Relaxed structures: GeSi5

In GeSi5, every Ge atom was replaced by C or Sn. Each began in the structure of GeSi5, and the atoms and the lattice relaxed within its symmetry.

GeSi5 (P3m1), relaxed in PBEsol (VASP):
{"group": "P3m1", "cell": {"a": 3.868, "c": 9.471}, "sites": [["Ge", "1a", 0, 0, 0.5], ["Si", "1a", 0, 0, 0.7534], ["Si", "1b", "1/3", "2/3", 0.1652], ["Si", "1b", "1/3", "2/3", 0.4132], ["Si", "1c", "2/3", "1/3", 0.0835], ["Si", "1c", "2/3", "1/3", 0.8348]]}

GeSi5 (P3m1), relaxed in LDA (ABINIT):
{"group": "P3m1", "cell": {"a": 3.838, "c": 9.397}, "sites": [["Ge", "1a", 0, 0, 0.5], ["Si", "1a", 0, 0, 0.7533], ["Si", "1b", "1/3", "2/3", 0.1653], ["Si", "1b", "1/3", "2/3", 0.4133], ["Si", "1c", "2/3", "1/3", 0.0835], ["Si", "1c", "2/3", "1/3", 0.8347]]}

CSi5 (P3m1), relaxed in LDA (ABINIT):
{"group": "P3m1", "cell": {"a": 3.541, "c": 8.938}, "sites": [["C", "1a", 0, 0, 0.5039], ["Si", "1a", 0, 0, 0.7159], ["Si", "1b", "1/3", "2/3", 0.1839], ["Si", "1b", "1/3", "2/3", 0.444], ["Si", "1c", "2/3", "1/3", 0.0803], ["Si", "1c", "2/3", "1/3", 0.8219]]}

SnSi5 (P3m1), relaxed in PBEsol (VASP):
{"group": "P3m1", "cell": {"a": 3.966, "c": 9.769}, "sites": [["Si", "1a", 0, 0, 0.767], ["Si", "1b", "1/3", "2/3", 0.1583], ["Si", "1b", "1/3", "2/3", 0.3977], ["Si", "1c", "2/3", "1/3", 0.0832], ["Si", "1c", "2/3", "1/3", 0.8418], ["Sn", "1a", 0, 0, 0.5021]]}

SnSi5 (P3m1), relaxed in LDA (ABINIT):
{"group": "P3m1", "cell": {"a": 3.935, "c": 9.695}, "sites": [["Si", "1a", 0, 0, 0.7672], ["Si", "1b", "1/3", "2/3", 0.158], ["Si", "1b", "1/3", "2/3", 0.3974], ["Si", "1c", "2/3", "1/3", 0.0831], ["Si", "1c", "2/3", "1/3", 0.8417], ["Sn", "1a", 0, 0, 0.5024]]}

SnSi5 (P3m1), held on the lattice of GeSi5, relaxed in PBEsol (VASP):
{"group": "P3m1", "cell": {"a": 3.869, "c": 9.465}, "sites": [["Si", "1a", 0, 0, 0.769], ["Si", "1b", "1/3", "2/3", 0.1558], ["Si", "1b", "1/3", "2/3", 0.3964], ["Si", "1c", "2/3", "1/3", 0.0836], ["Si", "1c", "2/3", "1/3", 0.8409], ["Sn", "1a", 0, 0, 0.5042]]}

SnSi5 (P3m1), held on the lattice of GeSi5, relaxed in LDA (ABINIT):
{"group": "P3m1", "cell": {"a": 3.839, "c": 9.391}, "sites": [["Si", "1a", 0, 0, 0.7693], ["Si", "1b", "1/3", "2/3", 0.1556], ["Si", "1b", "1/3", "2/3", 0.3962], ["Si", "1c", "2/3", "1/3", 0.0836], ["Si", "1c", "2/3", "1/3", 0.8409], ["Sn", "1a", 0, 0, 0.5044]]}
